Relaxed structures: Cs2HF

Films of Cs2HF with (11-20) faces were cut to different thicknesses. Each has the bulk's composition, and bare surfaces. Indices refer to the conventional cell of the ordered crystal (R-3m). On the cubic axes of the simpler crystal in which H and F aren't told apart, (11-20) is of the type {110}. The in-plane lattice was held at the bulk's, and all atoms relaxed.

The (11-20) surface of Cs2HF (R-3m), 4.3 Å film, relaxed in PBEsol (VASP):
8
Lattice="7.4945 -0.0002 0 -2.4673 7.0278 0 0 0 15.1504" pbc="T T F"
Cs 1.377 1.596 6.51
Cs 3.651 5.432 6.51
H -1.234 3.514 6.675
F 3.747 0 7.085
F 2.514 3.514 8.066
H 0 0 8.475
Cs 4.884 1.918 8.641
Cs 0.143 5.11 8.641

The (11-20) surface of Cs2HF (R-3m), 6.5 Å film, relaxed in PBEsol (VASP):
12
Lattice="7.4945 -0.0002 0 -2.4673 7.0278 0 0 0 17.3008" pbc="T T F"
H -1.234 3.514 6.396
Cs 1.501 1.652 6.568
Cs 3.527 5.376 6.568
F 3.747 0 6.855
H 0 0 8.65
Cs 5.028 1.853 8.65
F 2.514 3.514 8.65
Cs -0.001 5.174 8.65
F 3.747 0 10.446
Cs 1.501 1.652 10.733
Cs 3.527 5.376 10.733
H -1.234 3.514 10.905

The (11-20) surface of Cs2HF (R-3m), 8.6 Å film, relaxed in PBEsol (VASP):
16
Lattice="7.4945 -0.0002 0 -2.4673 7.0278 0 0 0 19.4512" pbc="T T F"
Cs 1.459 1.671 6.492
Cs 3.569 5.357 6.492
H -1.234 3.514 6.574
F 3.747 0 6.964
H 0 0 8.401
F 2.514 3.514 8.373
Cs 4.961 1.834 8.68
Cs 0.067 5.193 8.68
Cs 1.3 1.679 10.771
Cs 3.727 5.348 10.771
F 3.747 0 11.078
H -1.234 3.514 11.05
F 2.514 3.514 12.488
H 0 0 12.878
Cs 4.802 1.843 12.959
Cs 0.225 5.185 12.959
